Relaxed structures: Sn3S4Se2

In a sheet of Sn3S4Se2, one S atom in 12 (site 2 of 4) was replaced by P or Cl. All runs used one cell of 27 atoms, in which the atoms and the in-plane lattice relaxed.

P substituting for S (site 2 of 4) in a sheet of Sn3S4Se2, 1 in 12, spin-polarized, relaxed in PBEsol (VASP):
27
Lattice="8.2879 7.2625 0 -10.3932 3.6626 0 0 0 16.1159" pbc="T T F"
S -2.058 5.209 6.418
S -2.782 8.967 6.418
S -1.383 1.622 6.49
S -8.293 4.063 6.545
S 1.397 4.05 6.545
S -5.581 6.478 6.503
S 0.683 7.685 6.534
S -4.858 2.858 6.554
S 4.138 6.446 6.554
Sn -1.471 7.27 7.857
Sn -3.438 1.226 7.992
Sn -6.93 2.446 8.017
Sn -0.715 3.634 7.964
Sn -4.11 4.893 7.983
Sn -7.603 6.089 8.011
Sn 2.061 6.059 8.017
Sn 8.272 7.265 7.964
Sn -4.805 8.497 7.983
S -2.766 3.222 9.436
S 6.215 6.885 9.436
P -3.471 6.885 9.524
Se 0.663 2.016 9.599
Se -0.102 5.668 9.6
Se 2.755 8.085 9.629
Se -0.796 9.267 9.6
Se 3.454 4.444 9.657
Se -6.237 4.462 9.657

Cl substituting for S (site 2 of 4) in a sheet of Sn3S4Se2, 1 in 12, relaxed in PBEsol (VASP):
27
Lattice="8.3645 7.3137 0 -10.4834 3.6816 0 0 0 16.1159" pbc="T T F"
S -1.385 1.634 6.512
S -4.912 2.821 6.462
S 4.146 6.534 6.462
S 0.707 7.739 6.495
S -8.382 4.09 6.551
S 1.396 4.067 6.551
S -2.126 5.333 6.562
S -5.565 6.53 6.569
S -2.817 8.919 6.562
Sn -4.223 4.779 7.897
Sn 5.514 4.972 7.897
Sn -1.33 7.346 7.943
Sn -0.013 0.011 8.005
Sn -3.474 1.231 7.955
Sn 2.785 2.437 8.028
Sn -6.992 2.455 7.987
Sn -0.714 3.651 8.005
Sn 2.079 6.102 7.987
S -2.821 3.261 9.42
S 6.251 6.903 9.42
Cl -3.514 6.925 9.533
Se 0.663 2.028 9.645
Se -6.241 4.485 9.611
Se 3.531 4.496 9.611
Se -0.045 5.702 9.615
Se 2.803 8.143 9.584
Se -0.748 9.35 9.615
